KBiSn2O6 (Fm-3m)

KBiSn2O6 was modelled from KLaHf2O6 (Fm-3m) by replacing La by Bi, then replacing Hf by Zr, then replacing Zr by Sn.

Structure relaxed by r2SCAN in our DFT code. Also run on that structure: the hybrid HSEsol (our DFT code). Relaxed separately: PBE (our DFT code) and the machine-learned potential MACE-MPA-0.

Computing times, on virtual CPUs of a shared Intel Xeon (Granite Rapids) server
Method | k-points | One run
r2SCAN (our DFT code) | 7×7×7 | 72 s on 1 CPU
r2SCAN (VASP) | 7×7×7 | not given
PBE (our DFT code) | 7×7×7 | 33 s on 1 CPU
LAK (VASP) | 7×7×7 | not given
HSEsol (our DFT code) | 4×4×4 | 2 min on 1 CPU
MACE-MPA-0 | n/a | under 1 s on 1 CPU
One run is the wall time to compute the 10-atom cell from scratch, at fixed geometry with those k-points, plus any analysis of its bands, orbitals and charges, which differs between methods.

A machine-learned potential finds that this structure, once disturbed, distorts and gains at least 154 meV per atom. Spin-orbit coupling is left out of the properties listed below, though the crystal holds Bi.

data_KBiSn2O6
_symmetry_space_group_name_H-M 'Fm-3m'
_symmetry_Int_Tables_number 225
_cell_length_a 8.087
_cell_length_b 8.087
_cell_length_c 8.087
_cell_angle_alpha 90
_cell_angle_beta 90
_cell_angle_gamma 90
loop_
_atom_site_label
_atom_site_fract_x
_atom_site_fract_y
_atom_site_fract_z
O1 0 0.25 0.25
K1 0 0 0
Bi1 0 0 0.5
Sn1 0.25 0.25 0.25

Sn has 6 O at 2.02 Å.

Property | Method and value
Band gap (eV) | r2SCAN gives 1.68, HSEsol gives 2.43, PBE gives 1.17
Formation energy (eV/atom) | r2SCAN gives −1.550, PBE gives −1.331, MACE-MPA-0 gives −1.534
Volume per atom (Å³) | r2SCAN gives 13.22, PBE gives 13.71, MACE-MPA-0 gives 13.48
Bulk modulus (GPa) | PBE gives 146, MACE-MPA-0 gives 163
Harmonic-mean electron mass (m_e) | r2SCAN gives 0.293
Shear modulus (GPa) | PBE gives 80, MACE-MPA-0 gives 83
Debye temperature from elasticity (K) | PBE gives 466, MACE-MPA-0 gives 473

In r2SCAN the gap is nearly direct; the valence edge is mainly O p; the conduction edge is mainly Bi p.

At 0 K, PBE finds it unstable, with imaginary vibration at the zone centre (down to 276i cm⁻¹).